Computed properties of Re3S3Se2Te (P3m1)

Re3S3Se2Te was derived from Mo3S3Se2Te (P3m1; itself made from MoSe2 by substitution) by replacing Mo by Re.

Method
We optimised the atoms and lattice with plane-wave rev-vdW-DF2 in VASP, keeping the symmetry. We then ran LDA (GPAW) on the result.

Computing times, on virtual CPUs of a shared Intel Xeon server
Method | k-points | One run
rev-vdW-DF2 (VASP) | 10×10×2 | not given
LDA (GPAW) | 10×10×2 | 25 min on 2 CPUs
One run is the wall time to compute the 9-atom cell from scratch, at fixed geometry with those k-points, plus any analysis of its bands, orbitals and charges, which differs between methods.

A machine-learned potential finds that this structure, once disturbed, distorts and gains at least 61 meV per atom. The formation energy's elemental references include the S8 molecule. The density of states is a broadened average over interpolated bands, and can be 20% or more from the value at the Fermi level itself. The spins were started parallel, and another order may lie lower.

Structure
The crystal is trigonal (P3m1). Its primitive cell in fractional coordinates:
a, b, c = 3.246, 3.246, 19.255 Å; α, β, γ = 90°, 90°, 120°
S 0 0 0.4199
S 0 0 0.2632
S 0.3333 0.6667 0.9098
Se 0.6667 0.3333 0.7515
Se 0.6667 0.3333 0.5734
Re 0 0 0.6636
Re 0.6667 0.3333 0.9848
Re 0.3333 0.6667 0.3413
Te 0.3333 0.6667 0.0933

Properties
Method | Formation energy (eV/atom) | Spin moment per atom (μB) | Volume per atom (Å³) | Density of states at E_F (states/eV per atom)
rev-vdW-DF2 | −0.180 | 0.06 | 19.53 | 0.84
LDA | n/a | 0.00 | n/a | 0.92

It has no band gap in rev-vdW-DF2, and the states at the Fermi level are mainly Re d. r2SCAN+D3(BJ) in the program GPAW has no result, as it didn't converge within the allowed steps. The hybrid HSE06+D3(BJ) in the program VASP has no result, as it failed a test of convergence.